FeAl2O4F (P1)

The starting structure is that of BiB2O4F (P32), with Bi replaced by Fe, and B replaced by Al.

Method
VASP relaxed the atoms and the lattice in PBE+U, with PBE PAW potentials (O, F, Al, Fe_pv), a 520 eV cutoff, Gaussian smearing of 0.05 eV, U = 5.3 eV on Fe d and 4×4×4 k-points along the computed cell's own vectors. r2SCAN was run once at that geometry, with no U, from the same starting spins. The spins are collinear and spin–orbit coupling is left out, so no moment has an orbital part. An atom's moment is the part within a sphere round it, so the atoms' moments needn't add up to the cell's. In a test, such moments on V to Ni lay typically 0.2 to 0.4 μB from measured ordered moments. In a test, a search of spin orders like the one below ended with antiparallel spins for three in four known antiferromagnets, and with parallel ones for seven in eight ferromagnets.

Computing times, on virtual CPUs of a shared Intel Xeon server
Method | k-points | Work | Runs | Total CPU time
PBE+U (VASP) | 4×4×4 | 1 cell of 24 atoms, relaxed | 30 | 17 h
r2SCAN (VASP) | 4×4×4 | 1 cell of 24 atoms, fixed geometry | 1 | 3.6 h
A total includes any relaxation, mostly from another method's geometry, and further runs for band edges, spin states, other properties or references, whose cells and meshes can differ.

The atoms moved far, or the cell changed much in shape, as it relaxed. So its bonds may not be those of the starting structure. The relaxed crystal lies within 0.1 Å of the higher symmetry P32. In a test of crystals so near a higher symmetry, about one in twenty had stopped over 1 meV per atom short of its minimum. The PBE+U formation energy is against the pure elements, each relaxed by the same method but with no U on Fe. It includes the fitted corrections of Wang et al. (2021) that the Materials Project uses: −0.687 eV for each O, −0.462 eV for each F and −2.256 eV for each Fe. In a test on known compounds, such values lay typically 0.05 eV per atom from measured enthalpies, and over 0.18 in one case of ten. It doesn't show whether the crystal is stable against other compounds.

Results
Property | Method and value
Net spin moment of the 24-atom cell | PBE+U gives 5.00 μB, r2SCAN gives 5.00 μB
Formation energy | PBE+U gives −2.752 eV/atom
Volume | PBE+U gives 11.96 Å³ per atom

In PBE+U the state given has antiparallel spins that don't cancel, and a gap at the computed k-points. Its spins started with sizes of 5 μB on Fe. The crystal was first relaxed from a start with parallel spins, and one other pattern of signs was then tried at that geometry. That lay 31 meV per atom of Fe below the first state, so it was relaxed in its turn and is the one given. The first had parallel spins, with a net moment of 15.00 μB for this cell. An order that wasn't tried may lie lower. The relaxation kept the symmetry of the atoms and their starting spins. Any distortions of under 0.02 Å were then averaged out. The crystal started in the space group P32 and ended in P1. That change may belong to this one state at 0 K, and need not be seen in a sample.

Structure
The crystal is triclinic, P1 (No. 1), with a = 6.551 Å, b = 6.556 Å, c = 7.705 Å, α = 90.0°, β = 90.0°, γ = 119.9°. These and the sites are of the conventional cell, and the computed one has 24 atoms.

Element | Site | Position | Spin moment in PBE+U (μB) | Spin moment in r2SCAN (μB)
O | 1a | 0.9636, 0.2267, 0.8271 | 0.10 | 0.13
O | 1a | 0.4401, 0.4456, 0.2430 | 0.09 | 0.11
O | 1a | 0.4928, 0.1959, 0.5193 | −0.05 | −0.06
O | 1a | 0.7037, 0.5078, 0.8525 | 0.05 | 0.07
O | 1a | 0.0038, 0.5580, 0.5745 | −0.08 | −0.11
O | 1a | 0.2652, 0.0399, 0.1580 | 0.09 | 0.12
O | 1a | 0.8313, 0.8969, 0.1312 | 0.22 | 0.29
O | 1a | 0.5553, 0.9963, 0.9072 | 0.10 | 0.12
O | 1a | 0.1013, 0.9327, 0.7965 | −0.06 | −0.09
O | 1a | 0.7732, 0.7361, 0.4934 | −0.08 | −0.10
O | 1a | 0.8040, 0.2966, 0.1858 | 0.06 | 0.08
O | 1a | 0.0660, 0.1669, 0.4636 | 0.07 | 0.10
F | 1a | 0.4027, 0.5340, 0.6678 | 0.00 | 0.00
F | 1a | 0.1331, 0.5976, 0.0022 | 0.00 | 0.00
F | 1a | 0.4638, 0.8682, 0.3346 | 0.00 | 0.00
Al | 1a | 0.5250, 0.2084, 0.2866 | 0.00 | 0.00
Al | 1a | 0.2641, 0.8968, 0.9655 | 0.00 | 0.00
Al | 1a | 0.7911, 0.3165, 0.9530 | 0.00 | 0.00
Al | 1a | 0.1031, 0.3658, 0.6325 | 0.00 | 0.00
Al | 1a | 0.6826, 0.4746, 0.6198 | 0.00 | 0.00
Al | 1a | 0.6330, 0.7368, 0.2995 | 0.01 | 0.01
Fe | 1a | 0.0916, 0.2189, 0.2194 | 4.28 | 4.10
Fe | 1a | 0.7844, 0.8748, 0.8862 | 4.28 | 4.10
Fe | 1a | 0.1255, 0.9080, 0.5525 | −4.26 | −4.07